Trigonal V6PdSn from first principles

V6PdSn was built from Ti6PdSn (Pm-3) by rearranging the Pd and Sn atoms into a pattern of space group P3, then replacing Ti by V.

r2SCAN: meta-GGA DFT (our DFT code), gave the structure
HSE06: hybrid DFT (our DFT code), relaxed for itself
PET-OMAD-S: machine-learned potential, relaxed for itself
HSEsol: hybrid DFT (our DFT code), at the r2SCAN geometry

Computing times, on virtual CPUs of a shared AMD EPYC server
Method | k-points | One run
r2SCAN (our DFT code) | 5×5×4 | 2.1 min on 2 CPUs
r2SCAN (VASP) | 5×5×4 | not given
HSEsol (our DFT code) | 5×5×4 | 3.3 min on 12 CPUs
HSE06 (our DFT code) | 5×5×4 | 1.9 min on 12 CPUs
PET-OMAD-S | n/a | under 1 s on 1 CPU
One run is the wall time to compute the 24-atom cell from scratch, at fixed geometry with those k-points, plus any analysis of its bands, orbitals and charges, which differs between methods.

HSE06 tends to make a metal's bands too wide and its moments too large, so a GGA is often nearer to measurement. HSEsol tends to make a metal's bands too wide and its moments too large, so a GGA is often nearer to measurement. HSEsol is HSE06's screened hybrid on PBEsol in place of PBE. The density of states is a broadened average over interpolated bands, and can be 20% or more from the value at the Fermi level itself.

Trigonal, P3 (No. 143), with a = 6.885 Å, c = 8.372 Å
V 3d (0.4165, 0.0869, 0.087), 3d (0.0720, 0.4135, 0.423), 3d (0.2501, 0.0028, 0.751), 3d (0.0738, 0.6630, 0.925), 3d (0.2552, 0.2443, 0.242), 3d (0.4179, 0.3305, 0.590)
Pd 1a (0, 0, 0.998), 1c (2/3, 1/3, 0.335), 1c (2/3, 1/3, 0.838)
Sn 1b (1/3, 2/3, 0.672), 1b (1/3, 2/3, 0.174), 1a (0, 0, 0.497)

Property | Method and value
Formation energy (eV/atom) | r2SCAN gives −0.103, HSE06 gives −0.130, PET-OMAD-S gives −0.120
Volume per atom (Å³) | r2SCAN gives 14.32, HSE06 gives 14.13, PET-OMAD-S gives 14.03
Bulk modulus (GPa) | PET-OMAD-S gives 181
Density of states within 0.4 eV of E_F (states/eV per atom) | r2SCAN gives 1.16, HSE06 gives 0.74, HSEsol gives 0.79

It has no band gap in r2SCAN, and the states at the Fermi level are mainly V d. It has none in HSEsol or HSE06 either.

At 0 K, PET-OMAD-S finds no imaginary vibration at the zone centre.